Computed properties of CdPb2Sn2Te5 (Imm2)

CdPb2Sn2Te5 was modelled from MgPb2Sn2Se5 (Imm2; itself made from PbSe by substitution) by replacing Se by Te, then replacing Mg by Cd.

The geometry is from r2SCAN (our DFT code, 500 eV cutoff) under symmetry constraints. Values from PBEsol (our DFT code) and the machine-learned potential SevenNet-l3i5 follow a separate relaxation.

Computing times, on virtual CPUs of a shared AMD EPYC server
Method | k-points | One run
r2SCAN (our DFT code) | 7×7×7 | 2.9 min on 2 CPUs
PBEsol (our DFT code) | 7×7×7 | 2.7 min on 1 CPU
LAK (VASP) | 7×7×7 | not given
HSE06 (our DFT code) | 7×7×7 | 2 min on 16 CPUs
HSE12 (our DFT code) | 7×7×7 | 2.9 min on 16 CPUs
SevenNet-l3i5 | n/a | under 1 s on 1 CPU
One run is the wall time to compute the 10-atom cell from scratch, at fixed geometry with those k-points, plus any analysis of its bands, orbitals and charges, which differs between methods.

The density of states is a broadened average over interpolated bands, and can be 20% or more from the value at the Fermi level itself.

The crystal is orthorhombic (Imm2). Its primitive cell in extended XYZ format, in Å:
10
Lattice="-4.5067 0 0 0 6.4178 0 2.2533 -3.2089 -11.2398" pbc="T T T"
Cd 0 0 -9.024
Te -2.253 0 -6.966
Te 0 3.209 -4.398
Te -2.253 0 -2.217
Te -2.253 0 -11.123
Te 0 3.209 -9.045
Sn -2.253 3.209 -11.194
Sn -2.253 3.209 -2.187
Pb -2.253 3.209 -6.769
Pb 0 0 -4.514

Property | r2SCAN | PBEsol | SevenNet-l3i5
Formation energy (eV/atom) | −0.380 | −0.309 | −0.340
Volume per atom (Å³) | 32.51 | 31.18 | 33.06
Density of states at E_F (states/eV per atom) | 0.05 | 0.11 | n/a
Highest phonon at Γ (cm⁻¹) | 121 | 121 | 118

It has no band gap in r2SCAN.

At 0 K, r2SCAN finds it unstable, with imaginary vibration at the zone centre (down to 43i cm⁻¹).